Relaxed structures: Rh2ZnSn4

In Rh2ZnSn4, one Zn atom in 4 was replaced by Cu, Ga or Ag. All runs used one cell of 28 atoms, in which the atoms and the lattice relaxed.

Rh2ZnSn4 (R-3m), relaxed in PBEsol:
{"group": "R-3m", "cell": {"a": 4.31, "c": 26.72}, "sites": [["Rh", "6c", 0, 0, 0.0954], ["Sn", "6c", 0, 0, 0.2001], ["Sn", "6c", 0, 0, 0.3882], ["Zn", "3a", 0, 0, 0]]}

Rh2ZnSn4 (R-3m), relaxed in r2SCAN+SOC:
{"group": "R-3m", "cell": {"a": 4.334, "c": 26.839}, "sites": [["Rh", "6c", 0, 0, 0.0955], ["Sn", "6c", 0, 0, 0.2], ["Sn", "6c", 0, 0, 0.3891], ["Zn", "3a", 0, 0, 0]]}

Rh2ZnSn4 (R-3m), relaxed in HSE06:
{"group": "R-3m", "cell": {"a": 4.327, "c": 26.815}, "sites": [["Rh", "6c", 0, 0, 0.096], ["Sn", "6c", 0, 0, 0.1999], ["Sn", "6c", 0, 0, 0.3903], ["Zn", "3a", 0, 0, 0]]}

Rh2ZnSn4 (R-3m), relaxed in HSEsol:
{"group": "R-3m", "cell": {"a": 4.28, "c": 26.584}, "sites": [["Rh", "6c", 0, 0, 0.0959], ["Sn", "6c", 0, 0, 0.1999], ["Sn", "6c", 0, 0, 0.3894], ["Zn", "3a", 0, 0, 0]]}

Cu substituting for Zn in Rh2ZnSn4 (R-3m), 1 in 4, relaxed in r2SCAN:
{"group": "R-3m", "cell": {"a": 8.603, "c": 26.983}, "sites": [["Cu", "3a", 0, 0, 0], ["Rh", "6c", 0, 0, 0.0996], ["Rh", "18h", 0, 0.5, 0.9058], ["Sn", "6c", 0, 0, 0.2015], ["Sn", "6c", 0, 0, 0.3877], ["Sn", "18h", 0.0024, 0.5012, 0.1993], ["Sn", "18h", 0.0118, 0.5059, 0.6129], ["Zn", "9e", 0, 0.5, 0]]}

Cu substituting for Zn in Rh2ZnSn4 (R-3m), 1 in 4, relaxed in PBEsol:
{"group": "R-3m", "cell": {"a": 8.55, "c": 26.879}, "sites": [["Cu", "3a", 0, 0, 0], ["Rh", "6c", 0, 0, 0.099], ["Rh", "18h", 0.0002, 0.5001, 0.9059], ["Sn", "6c", 0, 0, 0.2013], ["Sn", "6c", 0, 0, 0.3867], ["Sn", "18h", 0.0023, 0.5011, 0.1994], ["Sn", "18h", 0.0113, 0.5057, 0.614], ["Zn", "9e", 0, 0.5, 0]]}

Cu substituting for Zn in Rh2ZnSn4 (R-3m), 1 in 4, relaxed in r2SCAN+SOC:
{"group": "R-3m", "cell": {"a": 8.602, "c": 26.979}, "sites": [["Cu", "3a", 0, 0, 0], ["Rh", "6c", 0, 0, 0.0995], ["Rh", "18h", 0, 0.5, 0.9058], ["Sn", "6c", 0, 0, 0.2014], ["Sn", "6c", 0, 0, 0.3877], ["Sn", "18h", 0.0023, 0.5011, 0.1994], ["Sn", "18h", 0.0116, 0.5058, 0.6129], ["Zn", "9e", 0, 0.5, 0]]}

Cu substituting for Zn in Rh2ZnSn4 (R-3m), 1 in 4, relaxed in HSE06:
{"group": "R-3m", "cell": {"a": 8.592, "c": 26.956}, "sites": [["Cu", "3a", 0, 0, 0], ["Rh", "6c", 0, 0, 0.1004], ["Rh", "18h", 0.0002, 0.5001, 0.0946], ["Sn", "6c", 0, 0, 0.2017], ["Sn", "6c", 0, 0, 0.389], ["Sn", "18h", 0.0025, 0.5013, 0.1992], ["Sn", "18h", 0.0119, 0.506, 0.6115], ["Zn", "9e", 0, 0.5, 0]]}

Cu substituting for Zn in Rh2ZnSn4 (R-3m), 1 in 4, relaxed in HSEsol:
{"group": "R-3m", "cell": {"a": 8.503, "c": 26.718}, "sites": [["Cu", "3a", 0, 0, 0], ["Rh", "6c", 0, 0, 0.1], ["Rh", "18h", 0, 0.5, 0.0945], ["Sn", "6c", 0, 0, 0.2015], ["Sn", "6c", 0, 0, 0.3883], ["Sn", "18h", 0.0025, 0.5013, 0.1992], ["Sn", "18h", 0.0118, 0.5059, 0.6122], ["Zn", "9e", 0, 0.5, 0]]}

Ga substituting for Zn in Rh2ZnSn4 (R-3m), 1 in 4, relaxed in r2SCAN:
{"group": "R-3m", "cell": {"a": 8.702, "c": 26.748}, "sites": [["Ga", "3a", 0, 0, 0], ["Rh", "6c", 0, 0, 0.0925], ["Rh", "18h", 0.0003, 0.5002, 0.9037], ["Sn", "6c", 0, 0, 0.1986], ["Sn", "6c", 0, 0, 0.3897], ["Sn", "18h", 0.0011, 0.5006, 0.7994], ["Sn", "18h", 0.0067, 0.5033, 0.3895], ["Zn", "9e", 0, 0.5, 0]]}

Ga substituting for Zn in Rh2ZnSn4 (R-3m), 1 in 4, relaxed in PBEsol:
{"group": "R-3m", "cell": {"a": 8.659, "c": 26.622}, "sites": [["Ga", "3a", 0, 0, 0], ["Rh", "6c", 0, 0, 0.0927], ["Rh", "18h", 0.0003, 0.5002, 0.9038], ["Sn", "6c", 0, 0, 0.1987], ["Sn", "6c", 0, 0, 0.3889], ["Sn", "18h", 0.0011, 0.5005, 0.7994], ["Sn", "18h", 0.0067, 0.5033, 0.3888], ["Zn", "9e", 0, 0.5, 0]]}

Ga substituting for Zn in Rh2ZnSn4 (R-3m), 1 in 4, relaxed in r2SCAN+SOC:
{"group": "R-3m", "cell": {"a": 8.702, "c": 26.735}, "sites": [["Ga", "3a", 0, 0, 0], ["Rh", "6c", 0, 0, 0.0925], ["Rh", "18h", 0.0003, 0.5002, 0.9037], ["Sn", "6c", 0, 0, 0.1986], ["Sn", "6c", 0, 0, 0.3898], ["Sn", "18h", 0.0012, 0.5006, 0.7994], ["Sn", "18h", 0.0067, 0.5033, 0.3895], ["Zn", "9e", 0, 0.5, 0]]}

Ga substituting for Zn in Rh2ZnSn4 (R-3m), 1 in 4, relaxed in HSE06:
{"group": "R-3m", "cell": {"a": 8.678, "c": 26.718}, "sites": [["Ga", "3a", 0, 0, 0], ["Rh", "6c", 0, 0, 0.0924], ["Rh", "18h", 0.0005, 0.5002, 0.9032], ["Sn", "6c", 0, 0, 0.1983], ["Sn", "6c", 0, 0, 0.3907], ["Sn", "18h", 0.0014, 0.5007, 0.7995], ["Sn", "18h", 0.0068, 0.5034, 0.3902], ["Zn", "9e", 0, 0.5, 0]]}

Ga substituting for Zn in Rh2ZnSn4 (R-3m), 1 in 4, relaxed in HSEsol:
{"group": "R-3m", "cell": {"a": 8.591, "c": 26.467}, "sites": [["Ga", "3a", 0, 0, 0], ["Rh", "6c", 0, 0, 0.0926], ["Rh", "18h", 0.0004, 0.5002, 0.9033], ["Sn", "6c", 0, 0, 0.1985], ["Sn", "6c", 0, 0, 0.3901], ["Sn", "18h", 0.0014, 0.5007, 0.7995], ["Sn", "18h", 0.0068, 0.5034, 0.3896], ["Zn", "9e", 0, 0.5, 0]]}

Ag substituting for Zn in Rh2ZnSn4 (R-3m), 1 in 4, relaxed in r2SCAN:
{"group": "R-3m", "cell": {"a": 8.656, "c": 27.111}, "sites": [["Ag", "3a", 0, 0, 0], ["Rh", "6c", 0, 0, 0.1033], ["Rh", "18h", 0.0019, 0.501, 0.0941], ["Sn", "6c", 0, 0, 0.2024], ["Sn", "6c", 0, 0, 0.3875], ["Sn", "18h", 0.0041, 0.502, 0.1991], ["Sn", "18h", 0.0079, 0.504, 0.6094], ["Zn", "9e", 0, 0.5, 0]]}

Ag substituting for Zn in Rh2ZnSn4 (R-3m), 1 in 4, relaxed in PBEsol:
{"group": "R-3m", "cell": {"a": 8.598, "c": 26.992}, "sites": [["Ag", "3a", 0, 0, 0], ["Rh", "6c", 0, 0, 0.1027], ["Rh", "18h", 0.0018, 0.5009, 0.094], ["Sn", "6c", 0, 0, 0.2023], ["Sn", "6c", 0, 0, 0.3865], ["Sn", "18h", 0.004, 0.502, 0.1992], ["Sn", "18h", 0.0076, 0.5038, 0.6106], ["Zn", "9e", 0, 0.5, 0]]}

Ag substituting for Zn in Rh2ZnSn4 (R-3m), 1 in 4, relaxed in r2SCAN+SOC:
{"group": "R-3m", "cell": {"a": 8.65, "c": 27.124}, "sites": [["Ag", "3a", 0, 0, 0], ["Rh", "6c", 0, 0, 0.1032], ["Rh", "18h", 0.0019, 0.501, 0.0941], ["Sn", "6c", 0, 0, 0.2023], ["Sn", "6c", 0, 0, 0.3874], ["Sn", "18h", 0.0041, 0.502, 0.1991], ["Sn", "18h", 0.0079, 0.504, 0.6094], ["Zn", "9e", 0, 0.5, 0]]}

Ag substituting for Zn in Rh2ZnSn4 (R-3m), 1 in 4, relaxed in HSE06:
{"group": "R-3m", "cell": {"a": 8.633, "c": 27.101}, "sites": [["Ag", "3a", 0, 0, 0], ["Rh", "6c", 0, 0, 0.1037], ["Rh", "18h", 0.0017, 0.5009, 0.0945], ["Sn", "6c", 0, 0, 0.2024], ["Sn", "6c", 0, 0, 0.3888], ["Sn", "18h", 0.0042, 0.5021, 0.199], ["Sn", "18h", 0.0087, 0.5044, 0.6084], ["Zn", "9e", 0, 0.5, 0]]}

Ag substituting for Zn in Rh2ZnSn4 (R-3m), 1 in 4, relaxed in HSEsol:
{"group": "R-3m", "cell": {"a": 8.541, "c": 26.87}, "sites": [["Ag", "3a", 0, 0, 0], ["Rh", "6c", 0, 0, 0.1033], ["Rh", "18h", 0.0017, 0.5009, 0.0944], ["Sn", "6c", 0, 0, 0.2022], ["Sn", "6c", 0, 0, 0.388], ["Sn", "18h", 0.0042, 0.5021, 0.1989], ["Sn", "18h", 0.0086, 0.5043, 0.6092], ["Zn", "9e", 0, 0.5, 0]]}
